Sc2OSeF2 (R-3m)

This crystal was built from La2OSeF2 (R-3m) by replacing La by Sc.

The geometry is from HSE06 (our DFT code, 420 eV cutoff) under symmetry constraints. Single-point runs followed with G0W0@r2SCAN (VASP). Values from r2SCAN (our DFT code) follow a separate relaxation.

Computing times, on virtual CPUs of a shared AMD EPYC server
Method | k-points | One run
HSE06 (our DFT code) | 4×4×4 | 42 s on 2 CPUs
r2SCAN (our DFT code) | 7×7×7 | 48 s on 1 CPU
MS1 (VASP) | 7×7×7 | not given
r2SCAN+rVV10 (our DFT code) | 7×7×7 | 33 s on 1 CPU
G0W0@r2SCAN (VASP) | 4×4×4 | not given
evGW@r2SCAN (VASP) | 3×3×3 | not given
One run is the wall time to compute the 12-atom cell from scratch, at fixed geometry with those k-points, plus any analysis of its bands, orbitals and charges, which differs between methods. Semilocal runs correct the energies, forces and stresses of HSE06 (our DFT code) for a coarse k-mesh, and a single run's time leaves them out.

The G0W0@r2SCAN k-mesh misses a band edge, which was reached by a step of 0.36 eV along the r2SCAN bands. The HSE06 k-mesh is coarse, which can put its gap about 0.05 eV off.

data_Sc2OSeF2
_symmetry_space_group_name_H-M 'R-3m'
_symmetry_Int_Tables_number 166
_cell_length_a 3.68
_cell_length_b 3.68
_cell_length_c 40.481
_cell_angle_alpha 90
_cell_angle_beta 90
_cell_angle_gamma 120
loop_
_atom_site_label
_atom_site_fract_x
_atom_site_fract_y
_atom_site_fract_z
O1 0 0 0.1862
F1 0 0 0.0375
F2 0 0 0.347
Se1 0 0 0.4218
Sc1 0 0 0.1352
Sc2 0 0 0.294

Property | Method and value
Band gap (eV) | HSE06 gives 2.60, G0W0@r2SCAN gives 3.36, r2SCAN gives 1.89
Formation energy (eV/atom) | HSE06 gives −3.281, r2SCAN gives −3.397
Volume per atom (Å³) | HSE06 gives 13.19, r2SCAN gives 13.21
Harmonic-mean electron mass (m_e) | r2SCAN gives 1.281
Harmonic-mean hole mass (m_e) | r2SCAN gives 0.68
Highest TO phonon at Γ (cm⁻¹) | HSE06 gives 635, r2SCAN gives 620

In HSE06 the gap is indirect. evGW@r2SCAN tends to overestimate gaps. The self-consistent evGW@r2SCAN in the program VASP gives a band gap of 3.98 eV.

At 0 K, HSE06 finds no imaginary vibration at the zone centre, though the machine-learned potential SevenNet-l3i5 finds it unstable against strain.